Computed properties of Sr2PdAgN (P4/mmm)

This crystal was derived from Sr2PtAgN (P4/mmm) by replacing Pt by Pd.

r2SCAN: meta-GGA DFT (our DFT code), gave the structure
HSE06: hybrid DFT (our DFT code), relaxed for itself

Computing times, on virtual CPUs of a shared AMD EPYC server
Method | k-points | One run
r2SCAN (our DFT code) | 7×7×10 | 42 s on 1 CPU
r2SCAN+SOC (our DFT code) | 7×7×10 | 72 s on 1 CPU
mBEEF (VASP) | 7×7×10 | not given
HSE06 (our DFT code) | 6×6×8 | 51 s on 4 CPUs
HSE03 (our DFT code) | 6×6×8 | 45 s on 4 CPUs
PBEsol+DMFT (w2dynamics) | 10×8×8 | not given
One run is the wall time to compute the 5-atom cell from scratch, at fixed geometry with those k-points, plus any analysis of its bands, orbitals and charges, which differs between methods. DMFT's k-points and times are for primitive cells, which can have fewer atoms, and one run covers its bands and all the iterations of its loop.

The plasma energy is the unscreened one, from the bands' slopes on the Fermi surface, which was sampled on a fine grid of its own, and not on the k-mesh. It is not the plasmon's energy, which is shifted by transitions between bands. Among metals that have been measured, Drude fits to optical data mostly come within 10% of such values for simple and noble metals. They are up to about 40% lower for transition metals and their compounds, and lower still for strongly correlated ones. The mean over directions is a root mean square, and can be far from the value in any one direction: here the values in the basal plane and along c differ by a factor of up to 1.9. The resistivity is only the part that phonons cause in a perfect, ordered crystal, by the Boltzmann equation with harmonic phonons and no thermal expansion. In tests, half of 74 compounds measured 1.1 to 2 times r2SCAN's value, or 1.2 to 2.1 times PBEsol's, in part from their defects. A quarter measured more, carbides often several times as much, and a few about a third less than was computed. The mean over directions is the inverse of the mean conductivity, and is near a polycrystal's value. HSE06 tends to make a metal's bands too wide and its moments too large, so a GGA is often nearer to measurement.

The crystal is tetragonal (P4/mmm). Its primitive cell in extended XYZ format, in Å:
5
Lattice="5.3156 0 0 0 5.3156 0 0 0 3.9794" pbc="T T T"
N 0 0 1.99
Sr 0 2.658 1.99
Sr 2.658 0 1.99
Ag 2.658 2.658 0
Pd 0 0 0

Method | Formation energy (eV/atom) | Volume per atom (Å³) | Resistivity from phonons at 300 K (mean over directions), in μΩ cm | Drude plasma energy (mean over directions), in eV
r2SCAN | −0.460 | 22.49 | 26.6 | 3.26
HSE06 | −0.371 | 22.65 | n/a | n/a

It has no band gap in r2SCAN. It has none in HSE06 or HSE03 either. Dynamical mean-field theory (PBEsol+DMFT in w2dynamics; U = 5.2 eV and J = 0.7 eV on Pd d; a static U of 6 eV on N p) describes the paramagnet at 600 K. Such results depend on U and J, and some true Mott insulators stay metals. The paramagnet is a Fermi liquid. It has a mass enhancement of 1.0 and no large unscreened d moment.

At 0 K, r2SCAN finds no imaginary vibration in a supercell of 80 atoms.